Relaxed structures: Zr4CN3

One point defect at a time was put into Zr4CN3: C-on-N antisite (site 2 of 2); Zr vacancy (next to 2 C and 4 N); N interstitial. The perfect cell has 32 atoms. Its lattice was held, and the atoms relaxed.

A neutral C-on-N antisite (site 2 of 2) in Zr4CN3 (C2/m), 32-atom cell, relaxed in r2SCAN:
{"group": "C2/m", "cell": {"a": 11.119, "b": 6.425, "c": 12.343, "beta": 116.65}, "sites": [["C", "2a", 0, 0, 0], ["C", "4e", 0.25, 0.25, 0], ["C", "4i", 0.2497, 0.5, 0.4991], ["N", "2b", 0, 0.5, 0], ["N", "4h", 0, 0.2498, 0.5], ["N", "4i", 0.1256, 0.5, 0.2487], ["N", "4i", 0.1282, 0, 0.251], ["N", "8j", 0.1259, 0.2517, 0.7475], ["Zr", "4i", 0.1049, 0.5, 0.8769], ["Zr", "4i", 0.1051, 0, 0.8773], ["Zr", "4i", 0.1453, 0, 0.6246], ["Zr", "4i", 0.1454, 0.5, 0.6244], ["Zr", "8j", 0.105, 0.2497, 0.3772], ["Zr", "8j", 0.1448, 0.2499, 0.1239]]}

A neutral C-on-N antisite (site 2 of 2) in Zr4CN3 (C2/m), 32-atom cell, relaxed in PBEsol:
{"group": "C2/m", "cell": {"a": 11.039, "b": 6.378, "c": 12.237, "beta": 116.72}, "sites": [["C", "2a", 0, 0, 0], ["C", "4e", 0.25, 0.25, 0], ["C", "4i", 0.2498, 0.5, 0.4992], ["N", "2b", 0, 0.5, 0], ["N", "4h", 0, 0.2497, 0.5], ["N", "4i", 0.1258, 0.5, 0.2492], ["N", "4i", 0.128, 0, 0.251], ["N", "8j", 0.126, 0.2516, 0.748], ["Zr", "4i", 0.1045, 0.5, 0.8764], ["Zr", "4i", 0.1047, 0, 0.8764], ["Zr", "4i", 0.1453, 0, 0.6249], ["Zr", "4i", 0.1454, 0.5, 0.6247], ["Zr", "8j", 0.1045, 0.2498, 0.3765], ["Zr", "8j", 0.145, 0.2502, 0.1243]]}

A neutral Zr vacancy (next to 2 C and 4 N) in Zr4CN3 (C2/m), 32-atom cell, relaxed in r2SCAN:
31
Lattice="-2.5063 -3.2124 4.9625 2.5063 -3.2124 -4.9625 9.8578 -3.2124 4.9529" pbc="T T T"
Zr 2.911 -3.24 -2.705
N 3.64 -4.819 -1.146
Zr 1.629 -4.819 -0.22
Zr 1.669 -1.606 -0.16
N 6.194 -4.819 0.134
Zr 4.514 -6.373 0.214
Zr 4.514 -3.264 0.214
N 2.441 -6.34 1.124
N 2.441 -3.297 1.124
N 8.681 -4.819 1.191
Zr 6.585 -4.819 2.268
Zr 0.405 -3.185 2.258
C 4.98 -6.364 2.478
C -1.211 -4.819 2.493
C 4.98 -3.273 2.478
Zr 9.487 -6.421 2.689
Zr 3.311 -4.819 2.655
N 7.405 -6.43 3.757
N 1.237 -4.819 3.773
N 7.405 -3.207 3.757
Zr 5.29 -6.452 4.727
Zr 5.29 -3.185 4.727
N 3.648 -4.819 4.948
N 9.847 -6.421 4.953
N 9.847 -3.217 4.953
Zr 8.205 -4.819 5.149
Zr 8.227 -8.031 5.163
N 6.116 -4.819 6.138
Zr 4.015 -4.819 7.223
C 8.597 -4.819 7.415
Zr 6.981 -6.429 7.652

A neutral Zr vacancy (next to 2 C and 4 N) in Zr4CN3 (C2/m), 32-atom cell, relaxed in PBEsol:
31
Lattice="-2.4872 -3.1891 4.9273 2.4872 -3.1891 -4.9273 9.7658 -3.1891 4.9094" pbc="T T T"
Zr 2.896 -3.211 -2.682
N 3.611 -4.784 -1.152
Zr 1.612 -4.784 -0.218
Zr 1.658 -1.595 -0.161
N 6.135 -4.784 0.118
Zr 4.479 -6.33 0.202
Zr 4.479 -3.237 0.202
N 2.424 -6.303 1.128
N 2.424 -3.264 1.128
N 8.603 -4.784 1.18
Zr 6.529 -4.784 2.249
Zr 0.409 -3.167 2.245
C 4.924 -6.329 2.455
C -1.207 -4.784 2.477
C 4.924 -3.238 2.455
Zr 3.27 -4.784 2.633
Zr 9.393 -6.375 2.662
N 7.33 -6.385 3.722
N 1.221 -4.784 3.737
N 7.33 -3.182 3.722
Zr 5.236 -6.4 4.692
Zr 5.236 -3.167 4.692
N 9.756 -6.371 4.91
N 3.614 -4.784 4.909
N 9.756 -3.197 4.91
Zr 8.147 -7.973 5.117
Zr 8.127 -4.784 5.104
N 6.063 -4.784 6.098
Zr 3.983 -4.784 7.163
C 8.515 -4.784 7.354
Zr 6.905 -6.382 7.59

A neutral N interstitial in Zr4CN3 (C2/m), 32-atom cell, relaxed in r2SCAN:
33
Lattice="-2.5063 -3.2124 4.9625 2.5063 -3.2124 -4.9625 9.8578 -3.2124 4.9529" pbc="T T T"
Zr 2.883 -3.212 -2.739
Zr 5.774 -4.829 -2.286
N 3.732 -4.779 -1.29
Zr 1.63 -4.817 -0.236
Zr 1.63 -1.608 -0.236
N 6.166 -4.823 0.008
Zr 4.562 -3.212 0.19
N 2.482 -3.212 1.138
N 2.531 -6.425 1.178
N 8.63 -4.865 1.275
N 5.173 -6.425 1.837
Zr 0.366 -3.212 2.204
Zr 6.579 -4.81 2.316
C -1.251 -4.816 2.478
C 4.921 -3.212 2.47
C -1.251 -1.609 2.478
Zr 9.485 -6.425 2.724
Zr 3.268 -4.809 2.677
C 4.767 -6.425 3.056
N 1.226 -4.859 3.672
N 7.362 -6.425 3.773
N 7.367 -3.212 3.806
Zr 5.286 -3.212 4.777
N 9.851 -6.425 4.944
Zr 1.953 -3.212 4.909
Zr 5.345 -6.425 5.006
N 3.66 -4.815 4.971
N -2.49 -3.212 4.96
Zr 8.228 -8.03 5.191
Zr 8.228 -4.82 5.191
N 6.124 -4.772 6.238
Zr 4.073 -4.828 7.278
Zr 6.987 -6.425 7.702

A neutral N interstitial in Zr4CN3 (C2/m), 32-atom cell, relaxed in PBEsol:
33
Lattice="-2.4872 -3.1891 4.9273 2.4872 -3.1891 -4.9273 9.7658 -3.1891 4.9094" pbc="T T T"
Zr 2.865 -3.189 -2.721
Zr 5.72 -4.79 -2.281
N 3.692 -4.746 -1.292
Zr 1.62 -4.781 -0.232
Zr 1.62 -1.597 -0.232
N 6.113 -4.788 0.002
Zr 4.516 -3.189 0.177
N 2.458 -3.189 1.139
N 2.504 -6.378 1.165
N 8.56 -4.827 1.269
N 5.11 -6.378 1.815
Zr 0.365 -3.189 2.187
Zr 6.524 -4.778 2.298
C 4.876 -3.189 2.449
C -1.242 -4.782 2.461
C -1.242 -1.596 2.461
Zr 3.232 -4.777 2.646
Zr 9.391 -6.378 2.698
C 4.732 -6.378 3.037
N 1.205 -4.821 3.635
N 7.29 -6.378 3.744
N 7.299 -3.189 3.764
Zr 5.239 -3.189 4.743
N 9.759 -6.378 4.901
N 3.626 -4.78 4.929
N -2.472 -3.189 4.925
Zr 1.931 -3.189 4.862
Zr 5.3 -6.378 4.976
Zr 8.145 -7.973 5.144
Zr 8.145 -4.783 5.144
N 6.073 -4.74 6.197
Zr 4.037 -4.789 7.225
Zr 6.914 -6.378 7.642
